Relaxed structures: Ba2AlSiP

Films of Ba2AlSiP with (010) faces were cut to different thicknesses. Each has the bulk's composition, and bare surfaces. Indices refer to the conventional cell of the ordered crystal (P21/m). The in-plane lattice was held at the bulk's, and all atoms relaxed.

Ba2AlSiP (P21/m), relaxed in HSE06:
{"group": "P2_1/m", "cell": {"a": 7.953, "b": 4.344, "c": 9.836, "beta": 107.04}, "sites": [["Al", "2e", 0.4799, 0.25, 0.2596], ["Ba", "2e", 0.1972, 0.75, 0.409], ["Ba", "2e", 0.2259, 0.75, 0.9539], ["P", "2e", 0.1793, 0.25, 0.176], ["Si", "2e", 0.3517, 0.25, 0.7026]]}

Ba2AlSiP (P21/m), relaxed in PBEsol:
{"group": "P2_1/m", "cell": {"a": 7.892, "b": 4.322, "c": 9.55, "beta": 106.33}, "sites": [["Al", "2e", 0.4726, 0.25, 0.262], ["Ba", "2e", 0.1961, 0.75, 0.4126], ["Ba", "2e", 0.2295, 0.75, 0.9524], ["P", "2e", 0.1711, 0.25, 0.1748], ["Si", "2e", 0.3584, 0.25, 0.7018]]}

Ba2AlSiP (P21/m), relaxed in r2SCAN+D3(BJ):
{"group": "P2_1/m", "cell": {"a": 7.852, "b": 4.333, "c": 9.868, "beta": 107.36}, "sites": [["Al", "2e", 0.4838, 0.25, 0.2628], ["Ba", "2e", 0.1888, 0.75, 0.4069], ["Ba", "2e", 0.2296, 0.75, 0.9561], ["P", "2e", 0.1796, 0.25, 0.1761], ["Si", "2e", 0.3456, 0.25, 0.701]]}

The (010) surface of Ba2AlSiP (P21/m), 4.3 Å film, relaxed in HSE06:
10
Lattice="9.8418 -0.0314 0 -2.3118 7.6059 0 0 0 15.161" pbc="T T F"
Ba 5.076 0 5.843
P 2.293 0.477 7.244
Si 5.677 2.914 7.347
Al 3.168 2.624 7.361
Ba 7.84 5.551 7.398
Ba -0.31 2.023 7.763
Si 1.853 4.66 7.814
Al 4.362 4.95 7.8
P 5.237 7.097 7.917
Ba 2.454 7.574 9.318

The (010) surface of Ba2AlSiP (P21/m), 4.3 Å film, relaxed in PBEsol:
10
Lattice="9.5503 0.0001 0 -2.2192 7.5735 0 0 0 15.161" pbc="T T F"
Ba 4.968 0.003 5.871
P 2.199 0.493 7.179
Al 3.066 2.644 7.313
Si 5.582 2.895 7.34
Ba 7.722 5.555 7.396
Ba -0.391 2.018 7.765
Si 1.749 4.679 7.821
Al 4.265 4.93 7.848
P 5.132 7.081 7.982
Ba 2.363 7.571 9.29

The (010) surface of Ba2AlSiP (P21/m), 4.3 Å film, relaxed in r2SCAN:
10
Lattice="9.9184 -0.0373 0 -2.3344 7.5885 0 0 0 15.161" pbc="T T F"
Ba 2.771 7.55 5.843
P 2.305 0.48 7.221
Al 3.19 2.625 7.341
Si 5.703 2.899 7.328
Ba 7.893 5.526 7.418
Ba -0.309 2.025 7.743
Si 1.881 4.652 7.834
Al 4.394 4.926 7.82
P 5.279 7.072 7.94
Ba 4.813 0.001 9.318

The (010) surface of Ba2AlSiP (P21/m), 13.0 Å film, relaxed in HSE06:
30
Lattice="9.8418 -0.0314 0 -2.3118 7.6059 0 0 0 23.8051" pbc="T T F"
Ba 4.055 5.968 6.432
P 1.635 0.991 6.494
Ba -1.216 5.695 6.543
Si 5.175 2.762 6.651
Al 2.663 2.964 6.967
Ba 9.114 1.685 8.35
Si 1.586 4.794 8.443
P 6.228 6.193 8.557
Al 5.781 3.867 8.748
Ba 3.814 0.698 8.894
Al 1.545 3.573 10.625
P 1.284 1.287 10.726
Ba -1.431 5.779 10.884
Ba 4.082 6.047 10.879
Si 6.047 2.715 10.987
Si 1.483 4.86 12.818
Ba 3.448 1.528 12.926
Ba 8.961 1.796 12.921
P 6.247 6.288 13.08
Al 5.985 4.001 13.18
Ba 3.716 6.876 14.911
Al 1.749 3.708 15.057
P 1.302 1.381 15.248
Si 5.944 2.78 15.362
Ba -1.584 5.89 15.455
Al 4.867 4.611 16.839
Si 2.355 4.812 17.154
Ba 8.746 1.879 17.262
P 5.895 6.584 17.311
Ba 3.475 1.607 17.373

The (010) surface of Ba2AlSiP (P21/m), 13.0 Å film, relaxed in PBEsol:
30
Lattice="9.5503 0.0001 0 -2.2192 7.5735 0 0 0 23.8051" pbc="T T F"
Ba 3.866 6.037 6.456
P 1.691 0.966 6.601
Ba -1.193 5.666 6.622
Si 5.166 2.793 6.651
Al 2.652 3.003 7.01
Ba 8.805 1.754 8.347
Si 1.558 4.808 8.483
P 5.996 6.287 8.584
Al 5.629 3.942 8.755
Ba 3.796 0.75 8.947
Al 1.55 3.519 10.62
P 1.238 1.242 10.713
Ba -1.334 5.752 10.889
Ba 3.943 6.043 10.904
Si 5.868 2.796 10.982
Si 1.463 4.778 12.823
Ba 3.389 1.531 12.901
Ba 8.665 1.822 12.916
P 6.093 6.332 13.092
Al 5.781 4.054 13.185
Ba 3.535 6.824 14.858
Al 1.702 3.631 15.05
P 1.335 1.286 15.221
Si 5.773 2.765 15.322
Ba -1.473 5.82 15.458
Al 4.679 4.571 16.795
Ba 8.524 1.907 17.183
Si 2.165 4.781 17.154
P 5.64 6.608 17.204
Ba 3.465 1.536 17.349

The (010) surface of Ba2AlSiP (P21/m), 13.0 Å film, relaxed in r2SCAN:
30
Lattice="9.9184 -0.0373 0 -2.3344 7.5885 0 0 0 23.8051" pbc="T T F"
Ba 4.055 5.997 6.434
P 1.645 0.987 6.49
Ba -1.22 5.659 6.528
Si 5.201 2.722 6.665
Al 2.684 2.959 6.951
Ba 9.183 1.681 8.349
Si 1.599 4.782 8.443
P 6.28 6.164 8.538
Al 5.862 3.837 8.738
Ba 3.825 0.699 8.927
Al 1.531 3.581 10.637
P 1.28 1.293 10.74
Ba -1.444 5.762 10.872
Ba 4.114 6.035 10.864
Si 6.112 2.678 10.98
Si 1.472 4.873 12.825
Ba 3.47 1.516 12.941
Ba 9.028 1.789 12.934
P 6.304 6.258 13.065
Al 6.053 3.971 13.168
Ba 3.759 6.853 14.878
Al 1.722 3.715 15.067
P 1.304 1.387 15.267
Si 5.985 2.769 15.362
Ba -1.599 5.87 15.456
Al 4.9 4.592 16.855
Si 2.383 4.829 17.14
Ba 8.804 1.892 17.277
P 5.939 6.565 17.316
Ba 3.529 1.555 17.371

The (010) surface of Ba2AlSiP (P21/m), 17.3 Å film, relaxed in HSE06:
40
Lattice="9.8418 -0.0314 0 -2.3118 7.6059 0 0 0 28.1272" pbc="T T F"
Ba 4.021 5.996 6.434
P 1.6 1.011 6.497
Ba -1.24 5.72 6.528
Si 5.106 2.818 6.604
Al 2.608 2.998 6.963
Ba 9.123 1.706 8.399
Si 1.546 4.801 8.492
P 6.207 6.217 8.55
Al 5.753 3.895 8.699
Ba 3.809 0.74 8.876
Al 1.563 3.561 10.683
P 1.324 1.28 10.768
Ba -1.398 5.777 10.805
Si 6.088 2.666 10.882
Ba 4.054 6.061 10.881
Ba 8.876 1.681 12.893
Si 1.463 4.896 12.863
Ba 3.552 1.496 12.977
P 6.261 6.198 13.023
Al 6.112 3.91 13.072
P 1.27 1.376 15.104
Al 1.418 3.664 15.056
Ba -1.346 5.893 15.234
Ba 3.978 6.079 15.15
Si 6.067 2.679 15.264
Ba 3.476 1.514 17.246
Si 1.442 4.908 17.246
Ba 8.929 1.798 17.322
Al 5.967 4.013 17.445
P 6.206 6.294 17.359
Ba 3.721 6.835 19.251
Al 1.777 3.679 19.428
P 1.323 1.357 19.577
Si 5.984 2.774 19.636
Ba -1.593 5.869 19.728
Al 4.922 4.577 21.165
Si 2.424 4.756 21.523
Ba 8.77 1.855 21.599
P 5.93 6.563 21.63
Ba 3.509 1.579 21.693

The (010) surface of Ba2AlSiP (P21/m), 17.3 Å film, relaxed in PBEsol:
40
Lattice="9.5503 0.0001 0 -2.2192 7.5735 0 0 0 28.1272" pbc="T T F"
Ba 3.844 6.045 6.462
P 1.661 0.974 6.614
Si 5.104 2.842 6.615
Ba -1.215 5.678 6.615
Al 2.604 3.022 7.014
Ba 8.823 1.771 8.405
Si 1.526 4.807 8.529
P 5.978 6.31 8.588
Al 5.591 3.97 8.722
Ba 3.795 0.773 8.933
Al 1.576 3.519 10.687
P 1.292 1.245 10.768
Ba -1.306 5.762 10.82
Si 5.89 2.753 10.899
Ba 3.916 6.066 10.919
Ba 8.591 1.742 12.885
Si 1.44 4.832 12.873
Ba 3.487 1.506 12.98
P 6.099 6.271 13.04
Al 5.918 3.985 13.084
Al 1.413 3.588 15.043
P 1.232 1.302 15.087
Ba 3.844 6.068 15.147
Ba -1.26 5.832 15.242
Si 5.891 2.742 15.254
Ba 3.415 1.508 17.208
Si 1.441 4.82 17.228
Ba 8.637 1.812 17.307
Al 5.755 4.054 17.44
P 6.039 6.329 17.359
Ba 3.536 6.801 19.194
Al 1.74 3.604 19.405
P 1.353 1.264 19.539
Si 5.805 2.766 19.598
Ba -1.492 5.803 19.722
Al 4.727 4.551 21.114
Ba 8.546 1.896 21.512
Si 2.227 4.732 21.512
P 5.67 6.6 21.514
Ba 3.487 1.529 21.665

The (010) surface of Ba2AlSiP (P21/m), 17.3 Å film, relaxed in r2SCAN:
40
Lattice="9.9184 -0.0373 0 -2.3344 7.5885 0 0 0 28.1272" pbc="T T F"
Ba 4.038 6.022 6.432
P 1.61 1.014 6.481
Ba -1.237 5.689 6.51
Si 5.133 2.795 6.611
Al 2.629 2.999 6.938
Ba 9.196 1.708 8.392
Si 1.567 4.794 8.487
P 6.27 6.195 8.532
Al 5.833 3.873 8.687
Ba 3.824 0.744 8.893
Al 1.56 3.571 10.689
P 1.324 1.287 10.771
Ba -1.416 5.76 10.8
Si 6.155 2.638 10.873
Ba 4.088 6.056 10.863
Ba 8.948 1.676 12.898
Si 1.462 4.909 12.865
Ba 3.577 1.478 12.978
P 6.3 6.169 13.018
Al 6.167 3.879 13.067
P 1.284 1.382 15.109
Al 1.417 3.672 15.06
Ba 4.007 6.074 15.149
Ba -1.364 5.875 15.229
Si 6.122 2.642 15.262
Ba 3.496 1.495 17.264
Ba 9 1.791 17.327
Si 1.429 4.914 17.254
Al 6.024 3.98 17.438
P 6.26 6.264 17.356
Ba 3.76 6.807 19.234
Al 1.751 3.678 19.44
P 1.314 1.356 19.595
Si 6.017 2.757 19.64
Ba -1.612 5.843 19.735
Al 4.955 4.552 21.189
Si 2.451 4.756 21.516
Ba 8.821 1.862 21.618
P 5.974 6.537 21.646
Ba 3.546 1.529 21.695

The (010) surface of Ba2AlSiP (P21/m), 17.3 Å film, relaxed in r2SCAN+D3(BJ):
40
Lattice="9.8686 -0.0327 0 -2.3194 7.5021 0 0 0 28.1272" pbc="T T F"
Ba 3.976 6.032 6.447
P 1.614 0.979 6.5
Ba -1.252 5.575 6.52
Si 5.167 2.702 6.622
Al 2.664 2.951 6.941
Ba 9.145 1.7 8.401
Si 1.591 4.73 8.497
P 6.224 6.126 8.54
Al 5.795 3.808 8.702
Ba 3.782 0.714 8.94
Al 1.572 3.533 10.705
P 1.296 1.26 10.794
Ba -1.42 5.668 10.804
Si 6.11 2.584 10.888
Ba 4.067 6.028 10.869
Ba 8.898 1.678 12.912
Si 1.46 4.881 12.865
Ba 3.561 1.412 12.985
P 6.271 6.105 13.02
Al 6.107 3.824 13.075
P 1.278 1.364 15.107
Al 1.442 3.645 15.052
Ba 3.989 6.058 15.142
Ba -1.348 5.791 15.215
Si 6.089 2.588 15.262
Si 1.439 4.885 17.239
Ba 3.482 1.441 17.258
Ba 8.969 1.801 17.323
P 6.253 6.209 17.333
Al 5.977 3.936 17.422
Ba 3.768 6.756 19.188
Al 1.755 3.661 19.425
P 1.326 1.343 19.587
Si 5.958 2.74 19.631
Ba -1.596 5.769 19.726
Al 4.885 4.518 21.186
Si 2.383 4.767 21.505
Ba 8.801 1.894 21.607
P 5.935 6.491 21.627
Ba 3.573 1.437 21.68
